Relaxed structures: Sr2TiNbO6

One point defect at a time was put into Sr2TiNbO6: O vacancy (next to 2 Nb); O vacancy (next to 1 Nb and 1 Ti); O vacancy (next to 2 Ti). The perfect cell has 30 atoms. Its lattice was held, and the atoms relaxed.

A neutral O vacancy (next to 2 Nb) in Sr2TiNbO6 (P4/mmm), 30-atom cell, relaxed in LDA:
{"group": "C2/m", "cell": {"a": 11.101, "b": 7.835, "c": 8.766, "beta": 108.24}, "sites": [["Nb", "2d", 0, 0.5, 0.5], ["Nb", "4i", 0.1576, 0, 0.1585], ["O", "2b", 0, 0.5, 0], ["O", "4h", 0, 0.248, 0.5], ["O", "4i", 0.0689, 0, 0.3199], ["O", "4i", 0.0781, 0.5, 0.3269], ["O", "4i", 0.1728, 0.5, 0.664], ["O", "4i", 0.1731, 0, 0.6558], ["O", "4i", 0.2418, 0, 0.9912], ["O", "8j", 0.1608, 0.2503, 0.1606], ["Sr", "4f", 0.25, 0.25, 0.5], ["Sr", "8j", 0.0855, 0.2546, 0.8312], ["Ti", "2c", 0, 0, 0.5], ["Ti", "4i", 0.1653, 0.5, 0.1674]]}

A neutral O vacancy (next to 1 Nb and 1 Ti) in Sr2TiNbO6 (P4/mmm), 30-atom cell, relaxed in LDA:
29
Lattice="5.54 0 3.9324 0 5.54 3.9324 -5.54 -5.54 3.9324" pbc="T T T"
O -1.41 -1.41 1.868
Nb -0.011 -0.011 1.977
O 1.411 1.411 2.062
O -5.482 -5.482 3.943
O -0.097 -0.097 3.936
Sr 2.774 -0.018 3.934
Sr -0.018 2.774 3.934
O -2.734 -2.734 3.951
O 1.389 1.389 5.745
O -1.358 -4.097 5.899
Ti -2.766 -2.766 5.916
O -4.097 -1.358 5.899
O 1.347 -1.425 5.906
Nb -0.013 -0.013 5.9
O -1.425 1.347 5.906
O 4.144 1.395 5.898
Ti 2.777 2.777 5.89
O 1.395 4.144 5.898
O 4.154 4.154 5.996
O -2.654 -2.654 7.843
Sr 0.022 -2.794 7.895
Sr -2.794 0.022 7.895
O -0.043 -0.043 7.854
Sr 2.759 0.013 7.85
O 2.714 2.714 7.852
Sr 0.013 2.759 7.85
Nb 0.007 0.007 9.839
O 1.398 1.398 9.831
Ti 2.761 2.761 9.823

A neutral O vacancy (next to 2 Ti) in Sr2TiNbO6 (P4/mmm), 30-atom cell, relaxed in LDA:
{"group": "C2/m", "cell": {"a": 11.101, "b": 7.835, "c": 8.766, "beta": 108.24}, "sites": [["Nb", "2a", 0, 0, 0], ["Nb", "4i", 0.1661, 0.5, 0.6672], ["O", "2d", 0, 0.5, 0.5], ["O", "4g", 0, 0.2528, 0], ["O", "4i", 0.0698, 0, 0.8161], ["O", "4i", 0.0764, 0.5, 0.8297], ["O", "4i", 0.1712, 0.5, 0.1633], ["O", "4i", 0.1729, 0, 0.1544], ["O", "4i", 0.2403, 0, 0.4951], ["O", "8j", 0.1618, 0.2462, 0.6618], ["Sr", "4e", 0.25, 0.25, 0], ["Sr", "8j", 0.0839, 0.2547, 0.3296], ["Ti", "2b", 0, 0.5, 0], ["Ti", "4i", 0.1715, 0, 0.6722]]}
